Crystal record: BaSr3Pt8Ge2Sb6 (Fmm2)

BaSr3Pt8Ge2Sb6 was built from Ba2Pt4GeSb3 (P-4m2) by replacing 75% of the Ba by Sr in an ordered pattern.

The geometry is from r2SCAN (VASP, 520 eV cutoff) under symmetry constraints. Values from PBEsol (VASP) and the machine-learned potential SevenNet-l3i5 follow a separate relaxation.

Computing times, on virtual CPUs of a shared Intel Xeon server
Method | k-points | One run
r2SCAN (VASP) | 5×5×5 | 4 min on 16 CPUs
PBEsol (VASP) | 5×5×5 | 2.5 min on 12 CPUs
SevenNet-l3i5 | n/a | under 1 s on 1 CPU
One run is the wall time to compute the 20-atom cell from scratch, at fixed geometry with those k-points, plus any analysis of its bands, orbitals and charges, which differs between methods.

A machine-learned potential finds that this structure, once disturbed, distorts and gains at least 10 meV per atom. The density of states is a broadened average over interpolated bands, and can be 20% or more from the value at the Fermi level itself.

data_BaSr3Pt8Ge2Sb6
_symmetry_space_group_name_H-M 'Fmm2'
_symmetry_Int_Tables_number 42
_cell_length_a 9.299
_cell_length_b 9.311
_cell_length_c 20.986
_cell_angle_alpha 90
_cell_angle_beta 90
_cell_angle_gamma 90
loop_
_atom_site_label
_atom_site_fract_x
_atom_site_fract_y
_atom_site_fract_z
Ge1 0.2483 0 0.0006
Sb1 0 0.2469 0.0009
Sb2 0.25 0.25 0.314
Sb3 0 0 0.6807
Sb4 0 0 0.1887
Sr1 0.25 0.25 0.1252
Ba1 0 0 0.3756
Sr2 0 0 0.8757
Pt1 0 0.2581 0.249
Pt2 0.2574 0 0.2491
Pt3 0.25 0.25 0.4422
Pt4 0 0 0.5558
Pt5 0 0 0.0615

At 0 K, SevenNet-l3i5 finds it unstable, with imaginary vibration at the zone centre (down to 31i cm⁻¹).

Method | Formation energy (eV/atom) | Volume per atom (Å³) | Density of states within 0.4 eV of E_F (states/eV per atom)
r2SCAN | −0.861 | 22.71 | 0.45
PBEsol | −0.786 | 22.22 | 0.48
SevenNet-l3i5 | −0.788 | 23.43 | n/a

It has no band gap in r2SCAN.